HgBeZn2S2Se2 (P2)

This crystal was derived from HgZn3S2Se2 (Cmm2; itself made from CdZn3Se4 by substitution) by replacing 33.3% of the Zn by Be in an ordered pattern.

Structure relaxed by HSE06 in our DFT code. Relaxed separately: r2SCAN (our DFT code) and the machine-learned potential MACE-MPA-0.

Computing times, on virtual CPUs of a shared Intel Xeon server
Method | k-points | One run
HSE06 (our DFT code) | 5×5×5 | 2.6 min on 2 CPUs
r2SCAN (our DFT code) | 5×5×5 | 2.4 min on 1 CPU
r2SCAN+D3(BJ) (GPAW) | 5×5×5 | not given
r2SCAN-L (VASP) | 5×5×5 | not given
HISS (our DFT code) | 3×3×3 | 2.3 min on 1 CPU
G0W0@PBEsol (VASP) | 3×3×3 | not given
evGW@r2SCAN (VASP) | 2×2×2 | not given
MACE-MPA-0 | n/a | under 1 s on 1 CPU
One run is the wall time to compute the 8-atom cell from scratch, at fixed geometry with those k-points, plus any analysis of its bands, orbitals and charges, which differs between methods. Semilocal runs correct the energies, forces and stresses of HISS (our DFT code) for a coarse k-mesh, and a single run's time leaves them out.

Spin-orbit coupling is left out of the properties listed below, though the crystal holds Hg. The formation energy's elemental references include the S8 molecule.

The crystal is monoclinic (P2). Its primitive cell in extended XYZ format, in Å:
8
Lattice="3.9611 -3.9179 0 3.8972 3.8538 0 0 0 5.5676" pbc="T T T"
S 5.8 0.079 4.028
S 2.058 -0.143 4.028
Be 1.981 -1.959 2.873
Zn 3.929 -0.032 5.481
Zn 1.949 1.927 2.827
Se 4.036 1.817 1.549
Se 3.823 -1.881 1.549
Hg 0 0 5.502

Property | HSE06 | r2SCAN | MACE-MPA-0
Band gap (eV) | 2.08 | 1.54 | n/a
Formation energy (eV/atom) | −0.745 | −0.741 | −0.609
Volume per atom (Å³) | 21.25 | 21.11 | 21.81
Bulk modulus (GPa) | n/a | n/a | 60
Harmonic-mean electron mass (m_e) | n/a | 0.161 | n/a
Harmonic-mean hole mass (m_e) | n/a | 0.33 | n/a

In HSE06 the gap is direct. evGW@r2SCAN tends to overestimate gaps. The self-consistent evGW@r2SCAN in the program VASP gives a band gap of 2.43 eV. Local-orbital PBEsol+D3(BJ) in the program GPAW disagrees on the band gap, giving 1.01 eV.

At 0 K, HSE06 finds no imaginary vibration at the zone centre.